Crystal record: LaYGa2Zn2 (P-3m1)

This crystal was modelled from LaYGa2Al2 (P-3m1) by replacing Al by Zn.

How was it computed?
The geometry is from PBEsol (our DFT code, 420 eV cutoff) under symmetry constraints. Values from the machine-learned potential PET-OMat-S follow a separate relaxation.

Computing times, on virtual CPUs of a shared AMD EPYC server
Method | k-points | One run
PBEsol (our DFT code) | 10×10×5 | 32 s on 1 CPU
HSE06 (our DFT code) | 8×8×4 | 62 s on 4 CPUs
HSEsol (our DFT code) | 8×8×4 | 1.7 min on 4 CPUs
PET-OMat-S | n/a | under 1 s on 1 CPU
One run is the wall time to compute the 6-atom cell from scratch, at fixed geometry with those k-points, plus any analysis of its bands, orbitals and charges, which differs between methods.

A machine-learned potential finds that this structure, once disturbed, distorts and gains at least 9 meV per atom. The plasma energy is the unscreened one, from the bands' slopes on the Fermi surface, which was sampled on a fine grid of its own, and not on the k-mesh. It is not the plasmon's energy, which is shifted by transitions between bands. Among metals that have been measured, Drude fits to optical data mostly come within 10% of such values for simple and noble metals. They are up to about 40% lower for transition metals and their compounds, and lower still for strongly correlated ones. The mean over directions is a root mean square, and can be far from the value in any one direction: here the values in the basal plane and along c differ by a factor of up to 1.9. The product ρλ of resistivity and mean free path follows from the Fermi surface alone, which was sampled on a fine grid of its own, and not on the k-mesh. It assumes one mean free path λ for all electrons, and gives neither ρ nor λ by itself. The smaller it is, the less resistivity a thin film's or wire's surfaces add. As a guide to real films it is rough: among metals that have been measured, fits to resistivity against thickness match it for some, and are larger for most, at times tenfold. The mean over directions is a harmonic one, and can be far from the value in any one direction: here the values in the basal plane and along c differ by a factor of up to 2.3.

Where are the atoms?
The crystal is trigonal (P-3m1). Its primitive cell in extended XYZ format, in Å:
6
Lattice="4.3882 0 0 -2.1941 3.8003 0 0 0 7.5214" pbc="T T T"
Zn 0 2.534 5.386
Zn 2.194 1.267 2.135
Ga 0 2.534 2.047
Ga 2.194 1.267 5.474
Y 0 0 3.761
La 0 0 0

What does the calculation predict?
Formation energy (eV/atom): PBEsol gives −0.588, PET-OMat-S gives −0.577
Volume per atom (Å³): PBEsol gives 20.91, PET-OMat-S gives 21.90
Drude plasma energy (mean over directions), in eV: PBEsol gives 3.46
Resistivity times mean free path, ρλ (mean over directions), in 10⁻¹⁶ Ω m²: PBEsol gives 19.1

It has no band gap in PBEsol. It has none in HSE06 or HSEsol either. SOGGA in the program VASP has no result, as it relaxes the parent to another structure. MS2 in the program GPAW has no result, as it didn't converge within the allowed steps.

What is known of its stability?
At 0 K, PBEsol finds it unstable, with imaginary vibration at the zone centre (down to 71i cm⁻¹).